Computed properties of HfPdAuGa (F-43m)

This crystal was modelled from HfPdCuGa (F-43m) by replacing Cu by Au.

We optimised the atoms and lattice with plane-wave r2SCAN in our DFT code, keeping the symmetry. For comparison we relaxed it with PBEsol (our DFT code).

Computing times, on virtual CPUs of a shared AMD EPYC server
Method | k-points | One run
r2SCAN (our DFT code) | 11×11×11 | 44 s on 1 CPU
r2SCAN (VASP) | 11×11×11 | not given
PBEsol (our DFT code) | 11×11×11 | 24 s on 1 CPU
r2SCAN+rVV10 (our DFT code) | 11×11×11 | 26 s on 1 CPU
HSE06 (our DFT code) | 9×9×9 | 61 s on 6 CPUs
HISS (our DFT code) | 9×9×9 | 50 s on 6 CPUs
One run is the wall time to compute the 4-atom cell from scratch, at fixed geometry with those k-points, plus any analysis of its bands, orbitals and charges, which differs between methods.

A machine-learned potential finds that this structure, once disturbed, distorts and gains at least 15 meV per atom. The plasma energy is the unscreened one, from the bands' slopes on the Fermi surface, which was sampled on a fine grid of its own, and not on the k-mesh. It is not the plasmon's energy, which is shifted by transitions between bands. Among metals that have been measured, Drude fits to optical data mostly come within 10% of such values for simple and noble metals. They are up to about 40% lower for transition metals and their compounds, and lower still for strongly correlated ones. Spin-orbit coupling can matter with Au and Hf: in tests on metals with 5d elements, it lowered the plasma energy by 5% typically and 17% at most. The product ρλ of resistivity and mean free path follows from the Fermi surface alone, which was sampled on a fine grid of its own, and not on the k-mesh. It assumes one mean free path λ for all electrons, and gives neither ρ nor λ by itself. The smaller it is, the less resistivity a thin film's or wire's surfaces add. As a guide to real films it is rough: among metals that have been measured, fits to resistivity against thickness match it for some, and are larger for most, at times tenfold. Spin-orbit coupling can matter with Au and Hf: in tests on W and Pt, it raised ρλ by 10 to 25%.

The crystal is cubic (F-43m). Its primitive cell in extended XYZ format, in Å:
4
Lattice="0 3.2388 3.2388 3.2388 0 3.2388 3.2388 3.2388 0" pbc="T T T"
Au 1.619 1.619 1.619
Ga 3.239 3.239 3.239
Pd 4.858 4.858 4.858
Hf 0 0 0

At 0 K, PBEsol finds almost no stiffness against one strain.

Property | Method and value
Formation energy (eV/atom) | r2SCAN gives −0.573, PBEsol gives −0.584
Volume per atom (Å³) | r2SCAN gives 16.99, PBEsol gives 16.72
Drude plasma energy (mean over directions), in eV | r2SCAN gives 5.41, PBEsol gives 5.32
Resistivity times mean free path, ρλ (mean over directions), in 10⁻¹⁶ Ω m² | r2SCAN gives 12.4, PBEsol gives 12.2

It has no band gap in r2SCAN. It has none in HSE06 or HISS either. VdW-DF2 in the program VASP disagrees on the volume per atom, giving 18.98 Å³.